Relaxed structures: AuCu3In

Films of AuCu3In were cut with (001) or (100) faces. Each has the bulk's composition, and bare surfaces. Indices refer to the conventional cell of the ordered crystal (Imma). The in-plane lattice was held at the bulk's, and all atoms relaxed.

The (100) surface of AuCu3In (Imma), 8.2 Å film, relaxed in r2SCAN:
40
Lattice="12.7748 0 0 0 5.564 0 0 0 19.1374" pbc="T T F"
In 4.674 0 6.269
In 1.714 2.782 6.269
Cu 12.153 1.325 6.464
Cu 7.009 1.457 6.464
Cu 7.009 4.107 6.464
Cu 12.153 4.239 6.464
Au 1.828 0 6.602
Au 4.559 2.782 6.602
Cu 9.581 1.391 6.68
Cu 9.581 4.173 6.68
In 8.101 0 8.489
Au 11.047 0 8.517
Au 8.115 2.782 8.517
In 11.061 2.782 8.489
Cu 0.71 1.372 8.556
Cu 3.194 1.391 8.604
Cu 5.678 1.41 8.556
Cu 0.71 4.192 8.556
Cu 3.194 4.173 8.604
Cu 5.678 4.154 8.556
Cu 9.581 1.391 10.534
Cu 9.581 4.173 10.534
Au 1.727 0 10.62
In 4.673 0 10.648
Cu 7.097 1.41 10.581
Cu 12.065 1.372 10.581
In 1.714 2.782 10.648
Au 4.66 2.782 10.62
Cu 7.097 4.154 10.581
Cu 12.065 4.192 10.581
Au 10.947 0 12.535
Cu 3.194 1.391 12.457
Au 8.215 2.782 12.535
Cu 3.194 4.173 12.457
Cu 0.622 1.325 12.673
Cu 5.766 1.457 12.673
Cu 5.766 4.107 12.673
Cu 0.622 4.239 12.673
In 8.101 0 12.869
In 11.061 2.782 12.869

The (100) surface of AuCu3In (Imma), 8.2 Å film, relaxed in PBEsol:
40
Lattice="12.7042 0 0 0 5.5382 0 0 0 19.1374" pbc="T T F"
In 4.657 0 6.309
In 1.695 2.769 6.309
Cu 12.083 1.306 6.479
Cu 6.974 1.463 6.479
Cu 6.974 4.075 6.479
Cu 12.083 4.232 6.479
Au 1.827 0 6.622
Au 4.525 2.769 6.622
Cu 9.528 1.385 6.699
Cu 9.528 4.154 6.699
In 8.05 0 8.5
Au 10.974 0 8.529
Au 8.082 2.769 8.529
In 11.007 2.769 8.5
Cu 0.7 1.352 8.561
Cu 3.176 1.385 8.609
Cu 5.652 1.417 8.561
Cu 5.652 4.121 8.561
Cu 0.7 4.186 8.561
Cu 3.176 4.154 8.609
Cu 9.528 1.385 10.529
Cu 9.528 4.154 10.529
Au 1.73 0 10.609
In 4.654 0 10.637
Cu 7.052 1.417 10.576
Cu 12.004 1.352 10.576
In 1.698 2.769 10.637
Au 4.622 2.769 10.609
Cu 7.052 4.121 10.576
Cu 12.004 4.186 10.576
Cu 3.176 1.385 12.439
Cu 3.176 4.154 12.439
Au 10.877 0 12.515
Au 8.179 2.769 12.515
Cu 0.622 1.306 12.658
Cu 5.731 1.463 12.658
Cu 5.731 4.075 12.658
Cu 0.622 4.232 12.658
In 8.048 0 12.829
In 11.009 2.769 12.829
